Relaxed structures: CdMnSSe

Biaxial strain was applied to CdMnSSe in the (001) plane. Positive strain is tensile. Indices refer to the conventional cell of the ordered crystal (Cm). The atoms and the rest of the lattice relaxed, so that the only stress is the imposed one.

CdMnSSe (Cm), -0.5% biaxial strain in the (001) plane, spin-polarized, relaxed in PBEsol (Quantum ESPRESSO):
{"group": "Cm", "cell": {"a": 15.054, "b": 4.102, "c": 7.161, "beta": 117.83}, "sites": [["Cd", "2a", 0.0009, 0, 0.6706], ["Cd", "2a", 0.0044, 0.5, 0.1648], ["Mn", "2a", 0.2404, 0.5, 0.0609], ["Mn", "2a", 0.2556, 0, 0.6032], ["S", "2a", 0.1919, 0, 0.8573], ["S", "2a", 0.4338, 0, 0.7689], ["Se", "2a", 0.2001, 0.5, 0.368], ["Se", "2a", 0.427, 0.5, 0.2603]]}

CdMnSSe (Cm), -1% biaxial strain in the (001) plane, spin-polarized, relaxed in PBEsol (Quantum ESPRESSO):
{"group": "Cm", "cell": {"a": 14.978, "b": 4.081, "c": 7.185, "beta": 117.51}, "sites": [["Cd", "2a", 0.4956, 0, 0.8364], ["Cd", "2a", 0.4991, 0.5, 0.3306], ["Mn", "2a", 0.2446, 0.5, 0.3971], ["Mn", "2a", 0.2597, 0, 0.9389], ["S", "2a", 0.0662, 0.5, 0.2297], ["S", "2a", 0.308, 0.5, 0.1429], ["Se", "2a", 0.073, 0, 0.7382], ["Se", "2a", 0.2998, 0, 0.6323]]}

CdMnSSe (Cm), -1.5% biaxial strain in the (001) plane, spin-polarized, relaxed in PBEsol (Quantum ESPRESSO):
{"group": "Cm", "cell": {"a": 14.902, "b": 4.06, "c": 7.209, "beta": 117.19}, "sites": [["Cd", "2a", 0.001, 0, 0.6685], ["Cd", "2a", 0.0043, 0.5, 0.1619], ["Mn", "2a", 0.2404, 0.5, 0.0617], ["Mn", "2a", 0.2551, 0, 0.6025], ["S", "2a", 0.1922, 0, 0.8573], ["S", "2a", 0.4336, 0, 0.7712], ["Se", "2a", 0.2003, 0.5, 0.3674], ["Se", "2a", 0.4271, 0.5, 0.2634]]}

CdMnSSe (Cm), -1.5% biaxial strain in the (001) plane, other dimensions held, spin-polarized, relaxed in PBEsol (Quantum ESPRESSO):
{"group": "Cm", "cell": {"a": 14.902, "b": 4.06, "c": 7.113, "beta": 117.79}, "sites": [["Cd", "2a", 0.0006, 0, 0.6689], ["Cd", "2a", 0.0052, 0.5, 0.1653], ["Mn", "2a", 0.2393, 0.5, 0.0601], ["Mn", "2a", 0.2557, 0, 0.6043], ["S", "2a", 0.1918, 0, 0.8572], ["S", "2a", 0.434, 0, 0.7696], ["Se", "2a", 0.2011, 0.5, 0.3693], ["Se", "2a", 0.4263, 0.5, 0.2593]]}
